Relaxed structures: MnFeIr2Co2Ga2

In MnFeIr2Co2Ga2, every Ga atom was replaced by In or Pb. Each began in the structure of MnFeIr2Co2Ga2, and the atoms and the lattice relaxed within its symmetry.

MnFeIr2Co2Ga2 (P-4m2), spin-polarized, relaxed in BEEF-vdW (VASP):
{"group": "P-4m2", "cell": {"a": 4.208, "c": 5.944}, "sites": [["Co", "2g", 0, 0.5, 0.2553], ["Fe", "1c", 0.5, 0.5, 0.5], ["Ga", "1b", 0.5, 0.5, 0], ["Ga", "1d", 0, 0, 0.5], ["Ir", "2g", 0, 0.5, 0.7487], ["Mn", "1a", 0, 0, 0]]}

MnFeIr2Co2In2 (P-4m2), spin-polarized, relaxed in PBEsol (VASP):
{"group": "P-4m2", "cell": {"a": 4.304, "c": 6.078}, "sites": [["Co", "2g", 0, 0.5, 0.2555], ["Fe", "1c", 0.5, 0.5, 0.5], ["In", "1b", 0.5, 0.5, 0], ["In", "1d", 0, 0, 0.5], ["Ir", "2g", 0, 0.5, 0.7481], ["Mn", "1a", 0, 0, 0]]}

MnFeIr2Co2In2 (P-4m2), spin-polarized, relaxed in BEEF-vdW (VASP):
{"group": "P-4m2", "cell": {"a": 4.384, "c": 6.197}, "sites": [["Co", "2g", 0, 0.5, 0.2558], ["Fe", "1c", 0.5, 0.5, 0.5], ["In", "1b", 0.5, 0.5, 0], ["In", "1d", 0, 0, 0.5], ["Ir", "2g", 0, 0.5, 0.7474], ["Mn", "1a", 0, 0, 0]]}

MnFeIr2Co2Pb2 (P-4m2), spin-polarized, relaxed in PBEsol (VASP):
{"group": "P-4m2", "cell": {"a": 4.392, "c": 6.224}, "sites": [["Co", "2g", 0, 0.5, 0.2576], ["Fe", "1c", 0.5, 0.5, 0.5], ["Ir", "2g", 0, 0.5, 0.7466], ["Mn", "1a", 0, 0, 0], ["Pb", "1b", 0.5, 0.5, 0], ["Pb", "1d", 0, 0, 0.5]]}

MnFeIr2Co2Pb2 (P-4m2), spin-polarized, relaxed in BEEF-vdW (VASP):
{"group": "P-4m2", "cell": {"a": 4.484, "c": 6.357}, "sites": [["Co", "2g", 0, 0.5, 0.2585], ["Fe", "1c", 0.5, 0.5, 0.5], ["Ir", "2g", 0, 0.5, 0.7451], ["Mn", "1a", 0, 0, 0], ["Pb", "1b", 0.5, 0.5, 0], ["Pb", "1d", 0, 0, 0.5]]}

MnFeIr2Co2Pb2 (P-4m2), held on the lattice of MnFeIr2Co2Ga2, spin-polarized, relaxed in r2SCAN (VASP):
{"group": "P-4m2", "cell": {"a": 4.175, "c": 5.9}, "sites": [["Co", "2g", 0, 0.5, 0.2544], ["Fe", "1c", 0.5, 0.5, 0.5], ["Ir", "2g", 0, 0.5, 0.7467], ["Mn", "1a", 0, 0, 0], ["Pb", "1b", 0.5, 0.5, 0], ["Pb", "1d", 0, 0, 0.5]]}

MnFeIr2Co2Pb2 (P-4m2), held on the lattice of MnFeIr2Co2Ga2, spin-polarized, relaxed in PBEsol (VASP):
{"group": "P-4m2", "cell": {"a": 4.143, "c": 5.845}, "sites": [["Co", "2g", 0, 0.5, 0.2517], ["Fe", "1c", 0.5, 0.5, 0.5], ["Ir", "2g", 0, 0.5, 0.748], ["Mn", "1a", 0, 0, 0], ["Pb", "1b", 0.5, 0.5, 0], ["Pb", "1d", 0, 0, 0.5]]}

MnFeIr2Co2Pb2 (P-4m2), held on the lattice of MnFeIr2Co2Ga2, spin-polarized, relaxed in BEEF-vdW (VASP):
{"group": "P-4m2", "cell": {"a": 4.208, "c": 5.943}, "sites": [["Co", "2g", 0, 0.5, 0.253], ["Fe", "1c", 0.5, 0.5, 0.5], ["Ir", "2g", 0, 0.5, 0.7482], ["Mn", "1a", 0, 0, 0], ["Pb", "1b", 0.5, 0.5, 0], ["Pb", "1d", 0, 0, 0.5]]}
